Relaxed structures: Ge3SiO8

In Ge3SiO8, one Si atom in 4 was replaced by Al or In. All runs used one cell of 48 atoms, in which the atoms and the lattice relaxed.

Ge3SiO8 (P2/m), relaxed in PBE:
{"group": "P2/m", "cell": {"a": 4.419, "b": 2.852, "c": 8.863, "beta": 90.4}, "sites": [["Ge", "1a", 0, 0, 0], ["Ge", "2n", 0.4991, 0.5, 0.7421], ["O", "2m", 0.2937, 0, 0.6443], ["O", "2m", 0.3093, 0, 0.1588], ["O", "2n", 0.1842, 0.5, 0.4096], ["O", "2n", 0.1943, 0.5, 0.9019], ["Si", "1c", 0, 0, 0.5]]}

Al substituting for Si in Ge3SiO8 (P2/m), 1 in 4, relaxed in PBE:
{"group": "C2/m", "cell": {"a": 8.867, "b": 11.454, "c": 9.917, "beta": 116.43}, "sites": [["Al", "2c", 0, 0, 0.5], ["Ge", "4e", 0.25, 0.25, 0], ["Ge", "4i", 0.2483, 0.5, 0.0001], ["Ge", "8j", 0.1284, 0.124, 0.256], ["Ge", "8j", 0.131, 0.3738, 0.2595], ["O", "4i", 0.0771, 0.5, 0.3569], ["O", "4i", 0.0782, 0, 0.3505], ["O", "4i", 0.1754, 0, 0.1547], ["O", "4i", 0.1766, 0.5, 0.161], ["O", "8j", 0.0732, 0.2496, 0.3539], ["O", "8j", 0.1022, 0.3749, 0.9021], ["O", "8j", 0.1052, 0.125, 0.9015], ["O", "8j", 0.1364, 0.3759, 0.5911], ["O", "8j", 0.1409, 0.1329, 0.5925], ["O", "8j", 0.1722, 0.2487, 0.1559], ["Si", "2d", 0, 0.5, 0.5], ["Si", "4h", 0, 0.2503, 0.5]]}

In substituting for Si in Ge3SiO8 (P2/m), 1 in 4, spin-polarized, relaxed in PBE:
{"group": "C2/m", "cell": {"a": 8.955, "b": 11.572, "c": 9.972, "beta": 116.33}, "sites": [["Ge", "4e", 0.25, 0.25, 0], ["Ge", "4i", 0.2459, 0, 0.9967], ["Ge", "8j", 0.1191, 0.3754, 0.2495], ["Ge", "8j", 0.1304, 0.1275, 0.2573], ["In", "2c", 0, 0, 0.5], ["O", "4i", 0.015, 0, 0.8331], ["O", "4i", 0.0283, 0.5, 0.8519], ["O", "4i", 0.2236, 0.5, 0.6413], ["O", "4i", 0.2469, 0, 0.6615], ["O", "8j", 0.0177, 0.2515, 0.8489], ["O", "8j", 0.0422, 0.3782, 0.4074], ["O", "8j", 0.052, 0.1483, 0.4038], ["O", "8j", 0.198, 0.1244, 0.0957], ["O", "8j", 0.2053, 0.3744, 0.099], ["O", "8j", 0.221, 0.2494, 0.6506], ["Si", "2d", 0, 0.5, 0.5], ["Si", "4h", 0, 0.2567, 0.5]]}
